Magnetic moments of Ti4CrAs (P4/mcc)

The starting structure is that of Ta4FeP (P4/mcc), with Fe replaced by Cr, Ta replaced by Ti, and P replaced by As.

Method
VASP relaxed the atoms and the lattice in PBE, with PBE PAW potentials (Ti_pv, Cr_pv, As), a 520 eV cutoff, Gaussian smearing of 0.1 eV and 5×5×5 k-points along the computed cell's own vectors. The spins are collinear and spin–orbit coupling is left out, so no moment has an orbital part. An atom's moment is the part within a sphere round it, so the atoms' moments needn't add up to the cell's.

Computing times, on virtual CPUs of a shared server
Method | k-points | Work | Runs | Total CPU time
PBE (VASP) | 5×5×5 | 1 cell of 12 atoms, relaxed | 8 | 4.5 h
A total includes any relaxation, mostly from another method's geometry, and further runs for band edges, spin states, other properties or references, whose cells and meshes can differ.

The PBE formation energy is against the pure elements, each relaxed by the same method, and has no fitted corrections. In a test on known compounds, such values lay typically 0.05 eV per atom from measured enthalpies, and over 0.18 in one case of ten. It doesn't show whether the crystal is stable against other compounds.

Structure
The crystal is tetragonal (P4/mcc). Its 12-atom cell in POSCAR format:
Ti4CrAs
1.0
6.0452 0 0
0 6.0452 0
0 0 5.3396
Ti Cr As
8 2 2
Direct
0.324 0.1546 0.5
0.676 0.8454 0.5
0.1546 0.676 0.5
0.8454 0.324 0.5
0.324 0.8454 0
0.8454 0.676 0
0.1546 0.324 0
0.676 0.1546 0
0 0 0.75
0 0 0.25
0.5 0.5 0.75
0.5 0.5 0.25

Spin moments in μB, in the same order of atoms:
PBE: 0.00 0.00 0.00 0.00 0.00 0.00 0.00 0.00 0.00 0.00 0.00 0.00

Results
Net spin moment of the 12-atom cell: PBE gives 0.00 μB
Formation energy: PBE gives −0.258 eV/atom
Volume: PBE gives 16.26 Å³ per atom

In PBE the state given has no atom with a moment of 0.1 μB or more, and no gap or one of under 0.1 eV. Its spins started with sizes of 3 μB on Cr. The crystal was first relaxed from a start with parallel spins, and two other patterns of signs were then tried at that geometry. Both ended with much the same moments as the first. An order that wasn't tried may lie lower. The relaxation kept the symmetry of the atoms and their starting spins. Any distortions of under 0.02 Å were then averaged out.